Relaxed structures: Sr3Fe2O6

In Sr3Fe2O6, one Fe atom in 8 was replaced by Mn or Cd. All runs used one cell of 44 atoms, in which the atoms and the lattice relaxed.

Sr3Fe2O6 (I4/mmm), spin-polarized, not the ground state, relaxed in r2SCAN:
{"group": "I4/mmm", "cell": {"a": 3.902, "c": 19.95}, "sites": [["Fe", "4e", 0, 0, 0.3983], ["O", "4e", 0, 0, 0.3037], ["O", "8g", 0, 0.5, 0.085], ["Sr", "2a", 0, 0, 0], ["Sr", "4e", 0, 0, 0.1799]]}

Sr3Fe2O6 (I4/mmm), spin-polarized, not the ground state, relaxed in PBEsol:
{"group": "I4/mmm", "cell": {"a": 3.816, "c": 19.895}, "sites": [["Fe", "4e", 0, 0, 0.4012], ["O", "4e", 0, 0, 0.3044], ["O", "8g", 0, 0.5, 0.0855], ["Sr", "2a", 0, 0, 0], ["Sr", "4e", 0, 0, 0.1809]]}

Mn substituting for Fe in Sr3Fe2O6 (I4/mmm), 1 in 8, spin-polarized, not the ground state, relaxed in r2SCAN:
44
Lattice="-7.7915 0 0 0 7.7915 0 1.9478 1.9478 -10.0002" pbc="T T T"
Sr -1.95 5.841 -9.996
O -3.896 1.948 -8.303
O 0 1.949 -8.306
O -5.843 3.896 -8.303
O -1.948 3.893 -8.301
O -3.898 5.843 -8.301
O 0.003 5.842 -8.304
O -5.842 7.791 -8.306
O -1.949 7.794 -8.304
Fe -3.896 3.896 -7.963
Fe 0 3.896 -7.965
Fe -3.896 7.791 -7.965
Fe 0 7.791 -7.968
Sr -5.844 1.948 -6.391
Sr -1.948 1.948 -6.404
Sr -5.844 5.844 -6.404
Sr -1.948 5.843 -6.383
O -3.901 3.891 -6.08
O 0.005 3.891 -6.081
O -3.901 7.796 -6.081
O 0.005 7.796 -6.084
O -1.948 5.844 -3.953
O -5.844 1.948 -3.926
O -1.948 1.948 -3.927
O -5.844 5.844 -3.927
Sr -3.858 3.933 -3.604
Sr -0.038 3.934 -3.605
Sr -3.858 7.754 -3.605
Sr -0.038 7.754 -3.606
Fe -5.844 1.948 -2.061
Fe -1.948 1.948 -2.046
Fe -5.844 5.844 -2.046
Mn -1.948 5.844 -1.908
O -3.881 1.948 -1.684
O -0.014 1.948 -1.684
O -5.843 3.91 -1.684
O -1.948 3.914 -1.714
O -3.878 5.843 -1.714
O -0.018 5.844 -1.715
O -5.844 7.777 -1.684
O -1.948 7.773 -1.715
Sr -7.789 0.002 0.001
Sr -3.898 0.002 -0.001
Sr -7.789 3.893 -0.001

Mn substituting for Fe in Sr3Fe2O6 (I4/mmm), 1 in 8, spin-polarized, not the ground state, relaxed in PBEsol:
44
Lattice="-7.631 0 0.0001 0 7.631 -0.0001 1.9079 1.9079 -9.912" pbc="T T T"
Sr -5.72 1.911 -9.906
Sr -1.911 1.911 -9.908
Sr -5.72 5.72 -9.908
Sr -1.911 5.72 -9.91
O -3.815 1.907 -8.211
O -0.001 1.908 -8.217
O -5.724 3.816 -8.211
O -1.906 3.818 -8.215
O -3.813 5.725 -8.215
O -0.003 5.724 -8.222
O -5.723 7.63 -8.217
O -1.907 7.628 -8.222
Fe -3.814 3.817 -7.967
Fe -0.001 3.817 -7.968
Fe -3.814 7.63 -7.968
Fe -0.001 7.63 -7.974
Sr -5.723 1.908 -6.326
Sr -1.908 1.908 -6.33
Sr -5.723 5.723 -6.33
Sr -1.908 5.723 -6.322
O -3.804 3.827 -6.027
O -0.011 3.827 -6.029
O -3.804 7.62 -6.029
O -0.01 7.621 -6.042
O -5.725 1.906 -3.881
O -1.906 1.905 -3.88
O -5.726 5.725 -3.88
O -1.906 5.725 -3.797
Sr -3.845 3.786 -3.586
Sr 0.03 3.786 -3.586
Sr -3.846 7.661 -3.586
Sr 0.03 7.661 -3.588
Fe -1.907 1.907 -1.967
Fe -5.724 5.724 -1.967
Mn -1.907 5.724 -1.976
Fe -5.723 1.908 -1.887
O -3.83 1.907 -1.7
O 0.014 1.907 -1.699
O -5.724 3.801 -1.7
O -1.907 3.851 -1.711
O -3.78 5.724 -1.711
O -0.036 5.724 -1.708
O -5.724 7.645 -1.699
O -1.907 7.595 -1.708

Cd substituting for Fe in Sr3Fe2O6 (I4/mmm), 1 in 8, spin-polarized, not the ground state, relaxed in r2SCAN:
44
Lattice="-7.854 -0.0002 0.0001 0.0002 7.854 -0.0001 1.9637 1.9637 -10.015" pbc="T T T"
Sr -5.866 1.988 -10.008
Sr -1.987 1.989 -10.005
Sr -5.865 5.866 -10.005
Sr -1.988 5.866 -9.998
O -3.926 1.967 -8.322
O 0 1.964 -8.313
O -5.887 3.927 -8.322
O -1.966 3.923 -8.307
O -3.93 5.888 -8.307
O 0.004 5.891 -8.299
O -5.89 7.854 -8.313
O -1.963 7.858 -8.299
Fe -3.929 3.924 -7.96
Fe 0.003 3.925 -7.975
Fe -3.929 7.857 -7.975
Fe 0.003 7.856 -7.979
Sr -5.896 1.958 -6.424
Sr -1.958 1.959 -6.418
Sr -5.895 5.896 -6.418
Sr -1.959 5.895 -6.423
O -3.945 3.909 -6.095
O 0.018 3.91 -6.102
O -3.944 7.872 -6.102
O 0.018 7.872 -6.101
O -1.964 5.89 -4.054
O -5.89 1.964 -3.986
O -1.964 1.966 -3.944
O -5.888 5.89 -3.944
Sr -3.913 3.941 -3.628
Sr -0.013 3.942 -3.631
Sr -3.912 7.841 -3.631
Sr -0.015 7.839 -3.63
Fe -5.89 1.963 -2.097
Fe -1.963 1.964 -2.047
Fe -5.89 5.89 -2.047
Cd -1.965 5.889 -1.884
O -3.989 1.964 -1.792
O 0.061 1.964 -1.796
O -5.89 3.865 -1.792
O -5.89 7.915 -1.796
O 0.179 5.89 -1.554
O -1.964 8.032 -1.554
O -1.965 3.747 -1.543
O -4.107 5.889 -1.543

Cd substituting for Fe in Sr3Fe2O6 (I4/mmm), 1 in 8, spin-polarized, not the ground state, relaxed in PBEsol:
44
Lattice="-7.7118 0 0.0003 0 7.7118 -0.0003 1.9283 1.9283 -9.9884" pbc="T T T"
Sr -5.749 1.963 -9.981
Sr -1.961 1.963 -9.974
Sr -1.963 5.749 -9.973
Sr -5.749 5.75 -9.974
O -3.856 1.93 -8.276
O 0.001 1.929 -8.294
O -5.781 3.856 -8.276
O -1.93 3.853 -8.262
O -3.859 5.782 -8.262
O 0.004 5.783 -8.278
O -5.783 7.713 -8.294
O -1.928 7.716 -8.278
Fe -3.859 3.853 -7.99
Fe 0.004 3.853 -7.991
Fe -3.859 7.716 -7.991
Fe 0.004 7.715 -8.002
Sr -5.784 1.928 -6.401
Sr -1.927 1.928 -6.379
Sr -5.783 5.784 -6.379
Sr -1.926 5.785 -6.413
O -3.877 3.835 -6.09
O 0.021 3.835 -6.096
O -3.876 7.732 -6.096
O 0.02 7.732 -6.109
O -1.924 5.787 -4.073
O -5.785 1.927 -3.966
O -1.927 1.929 -3.927
O -5.783 5.784 -3.927
Sr -3.86 3.852 -3.645
Sr 0.004 3.853 -3.644
Sr -3.858 7.716 -3.644
Sr 0.003 7.715 -3.647
Fe -5.784 1.928 -2.04
Fe -1.928 1.928 -1.963
Fe -5.783 5.784 -1.963
Cd -1.929 5.782 -1.934
O -3.873 1.928 -1.775
O 0.017 1.928 -1.78
O -5.783 3.839 -1.775
O -5.784 7.728 -1.78
O -1.929 3.681 -1.539
O -4.031 5.783 -1.539
O 0.174 5.783 -1.55
O -1.929 7.886 -1.55
